Relaxed structures: MgPb2S2Se

In MgPb2S2Se, every Pb atom was replaced by Ge or Sn. Each began in the structure of MgPb2S2Se, and the atoms and the lattice relaxed within its symmetry.

MgPb2S2Se (Immm), relaxed in HSE06 (VASP):
{"group": "Immm", "cell": {"a": 4.038, "b": 5.843, "c": 12.416}, "sites": [["Mg", "2a", 0, 0, 0], ["Pb", "4i", 0, 0, 0.3268], ["S", "4j", 0, 0.5, 0.3588], ["Se", "2d", 0, 0.5, 0]]}

MgPb2S2Se (Immm), relaxed in AM05 (VASP):
{"group": "Immm", "cell": {"a": 4.027, "b": 5.81, "c": 12.331}, "sites": [["Mg", "2a", 0, 0, 0], ["Pb", "4i", 0, 0, 0.3258], ["S", "4j", 0, 0.5, 0.3581], ["Se", "2d", 0, 0.5, 0]]}

MgPb2S2Se (Immm), relaxed in r2SCAN+rVV10 (VASP):
{"group": "Immm", "cell": {"a": 4.018, "b": 5.817, "c": 12.376}, "sites": [["Mg", "2a", 0, 0, 0], ["Pb", "4i", 0, 0, 0.3255], ["S", "4j", 0, 0.5, 0.3587], ["Se", "2d", 0, 0.5, 0]]}

MgPb2S2Se (Immm), relaxed in mBEEF (VASP):
{"group": "Immm", "cell": {"a": 4.033, "b": 5.857, "c": 12.456}, "sites": [["Mg", "2a", 0, 0, 0], ["Pb", "4i", 0, 0, 0.3277], ["S", "4j", 0, 0.5, 0.3594], ["Se", "2d", 0, 0.5, 0]]}

MgGe2S2Se (Immm), unstable to distortion according to a learned potential, relaxed in r2SCAN (VASP):
{"group": "Immm", "cell": {"a": 3.847, "b": 5.421, "c": 11.516}, "sites": [["Ge", "4i", 0, 0, 0.3288], ["Mg", "2a", 0, 0, 0], ["S", "4j", 0, 0.5, 0.341], ["Se", "2d", 0, 0.5, 0]]}

MgGe2S2Se (Immm), unstable to distortion according to a learned potential, relaxed in mBEEF (VASP):
{"group": "Immm", "cell": {"a": 3.833, "b": 5.438, "c": 11.534}, "sites": [["Ge", "4i", 0, 0, 0.3268], ["Mg", "2a", 0, 0, 0], ["S", "4j", 0, 0.5, 0.3417], ["Se", "2d", 0, 0.5, 0]]}

MgSn2S2Se (Immm), unstable to distortion according to a learned potential, relaxed in AM05 (VASP):
{"group": "Immm", "cell": {"a": 3.979, "b": 5.702, "c": 12.093}, "sites": [["Mg", "2a", 0, 0, 0], ["S", "4j", 0, 0.5, 0.3537], ["Se", "2d", 0, 0.5, 0], ["Sn", "4i", 0, 0, 0.3274]]}

MgSn2S2Se (Immm), unstable to distortion according to a learned potential, relaxed in r2SCAN+rVV10 (VASP):
{"group": "Immm", "cell": {"a": 3.978, "b": 5.711, "c": 12.15}, "sites": [["Mg", "2a", 0, 0, 0], ["S", "4j", 0, 0.5, 0.3548], ["Se", "2d", 0, 0.5, 0], ["Sn", "4i", 0, 0, 0.3278]]}

MgSn2S2Se (Immm), unstable to distortion according to a learned potential, relaxed in mBEEF (VASP):
{"group": "Immm", "cell": {"a": 3.985, "b": 5.744, "c": 12.238}, "sites": [["Mg", "2a", 0, 0, 0], ["S", "4j", 0, 0.5, 0.356], ["Se", "2d", 0, 0.5, 0], ["Sn", "4i", 0, 0, 0.3298]]}

MgSn2S2Se (Immm), held on the lattice of MgPb2S2Se, relaxed in HSE06 (VASP):
{"group": "Immm", "cell": {"a": 4.038, "b": 5.843, "c": 12.415}, "sites": [["Mg", "2a", 0, 0, 0], ["S", "4j", 0, 0.5, 0.3554], ["Se", "2d", 0, 0.5, 0], ["Sn", "4i", 0, 0, 0.3298]]}

MgSn2S2Se (Immm), held on the lattice of MgPb2S2Se, relaxed in mBEEF (VASP):
{"group": "Immm", "cell": {"a": 4.033, "b": 5.857, "c": 12.456}, "sites": [["Mg", "2a", 0, 0, 0], ["S", "4j", 0, 0.5, 0.3565], ["Se", "2d", 0, 0.5, 0], ["Sn", "4i", 0, 0, 0.3306]]}
